Relaxed structures: TaNbO5

In TaNbO5, every O atom was replaced by S or Se. Each began in the structure of TaNbO5, and the atoms and the lattice relaxed within its symmetry.

TaNbS5 (Pmm2), relaxed in PBEsol (VASP):
{"group": "Pmm2", "cell": {"a": 4.566, "b": 14.528, "c": 5.65}, "sites": [["Nb", "2h", 0.5, 0.3481, 0.8856], ["S", "1a", 0, 0, 0.971], ["S", "1d", 0.5, 0.5, 0.0283], ["S", "2g", 0, 0.1467, 0.4919], ["S", "2g", 0, 0.3211, 0.0255], ["S", "2h", 0.5, 0.1775, 0.9755], ["S", "2h", 0.5, 0.3521, 0.5087], ["Ta", "2g", 0, 0.1518, 0.1131]]}

TaNbS5 (Pmm2), relaxed in PBE (SIESTA) (doubtful: it relaxed to a cell whose proportions differ from the given one's by over 8%):
{"group": "Pmm2", "cell": {"a": 4.551, "b": 14.565, "c": 6.427}, "sites": [["Nb", "2h", 0.5, 0.3508, 0.9061], ["S", "1a", 0, 0, 0.9415], ["S", "1d", 0.5, 0.5, 0.0567], ["S", "2g", 0, 0.1333, 0.4255], ["S", "2g", 0, 0.3213, 0.0428], ["S", "2h", 0.5, 0.1761, 0.9597], ["S", "2h", 0.5, 0.3651, 0.5735], ["Ta", "2g", 0, 0.1483, 0.0932]]}

TaNbSe5 (Pmm2), relaxed in PBEsol (VASP):
{"group": "Pmm2", "cell": {"a": 4.747, "b": 15.291, "c": 5.951}, "sites": [["Nb", "2h", 0.5, 0.3489, 0.8841], ["Se", "1a", 0, 0, 0.9672], ["Se", "1d", 0.5, 0.5, 0.0327], ["Se", "2g", 0, 0.1466, 0.4957], ["Se", "2g", 0, 0.321, 0.0354], ["Se", "2h", 0.5, 0.1776, 0.9657], ["Se", "2h", 0.5, 0.3508, 0.5043], ["Ta", "2g", 0, 0.151, 0.1149]]}

TaNbSe5 (Pmm2), relaxed in PBE (SIESTA) (doubtful: it relaxed to a cell whose proportions differ from the given one's by over 8%):
{"group": "Pmm2", "cell": {"a": 4.741, "b": 15.442, "c": 6.585}, "sites": [["Nb", "2h", 0.5, 0.3505, 0.9054], ["Se", "1a", 0, 0, 0.9423], ["Se", "1d", 0.5, 0.5, 0.0552], ["Se", "2g", 0, 0.1335, 0.4386], ["Se", "2g", 0, 0.3222, 0.0589], ["Se", "2h", 0.5, 0.1751, 0.9437], ["Se", "2h", 0.5, 0.3638, 0.5603], ["Ta", "2g", 0, 0.1485, 0.0943]]}
